Relaxed structures: WHfSTe3

In WHfSTe3, one Hf atom in 4 was replaced by V, In or Ta. All runs used one cell of 24 atoms, in which the atoms and the lattice relaxed.

V substituting for Hf in WHfSTe3 (P3m1), 1 in 4, relaxed in rev-vdW-DF2 (VASP):
{"group": "P3m1", "cell": {"a": 7.123, "c": 13.629}, "sites": [["Hf", "3d", 0.5007, 0.0013, 0.7224], ["S", "1c", "2/3", "1/3", 0.6157], ["S", "3d", 0.1557, 0.3113, 0.6275], ["Te", "1a", 0, 0, 0.1252], ["Te", "1a", 0, 0, 0.3916], ["Te", "1c", "2/3", "1/3", 0.8754], ["Te", "3d", 0.0002, 0.5001, 0.1252], ["Te", "3d", 0.0005, 0.5002, 0.3913], ["Te", "3d", 0.1629, 0.3258, 0.8731], ["V", "1a", 0, 0, 0.7399], ["W", "1c", "2/3", "1/3", 0.2585], ["W", "3d", 0.1665, 0.333, 0.2584]]}

In substituting for Hf in WHfSTe3 (P3m1), 1 in 4, relaxed in rev-vdW-DF2 (VASP):
{"group": "P3m1", "cell": {"a": 7.217, "c": 13.743}, "sites": [["Hf", "3d", 0.0023, 0.5012, 0.7217], ["In", "1a", 0, 0, 0.7391], ["S", "1c", "2/3", "1/3", 0.6195], ["S", "3d", 0.1697, 0.3393, 0.6193], ["Te", "1a", 0, 0, 0.128], ["Te", "1a", 0, 0, 0.3898], ["Te", "1c", "2/3", "1/3", 0.8691], ["Te", "3d", 0.0001, 0.5001, 0.3896], ["Te", "3d", 0.1807, 0.3614, 0.8803], ["Te", "3d", 0.5003, 0.0006, 0.1286], ["W", "1c", "2/3", "1/3", 0.2592], ["W", "3d", 0.1665, 0.333, 0.259]]}

Ta substituting for Hf in WHfSTe3 (P3m1), 1 in 4, relaxed in rev-vdW-DF2 (VASP) (doubtful):
{"group": "P3m1", "cell": {"a": 7.151, "c": 13.67}, "sites": [["Hf", "3d", 0.5012, 0.0024, 0.7244], ["S", "1c", "2/3", "1/3", 0.6175], ["S", "3d", 0.1602, 0.3204, 0.6246], ["Ta", "1a", 0, 0, 0.7377], ["Te", "1a", 0, 0, 0.1256], ["Te", "1a", 0, 0, 0.3905], ["Te", "1c", "2/3", "1/3", 0.876], ["Te", "3d", 0.0004, 0.5002, 0.3903], ["Te", "3d", 0.1662, 0.3324, 0.8749], ["Te", "3d", 0.5, 0, 0.1258], ["W", "1c", "2/3", "1/3", 0.2583], ["W", "3d", 0.1665, 0.333, 0.2581]]}
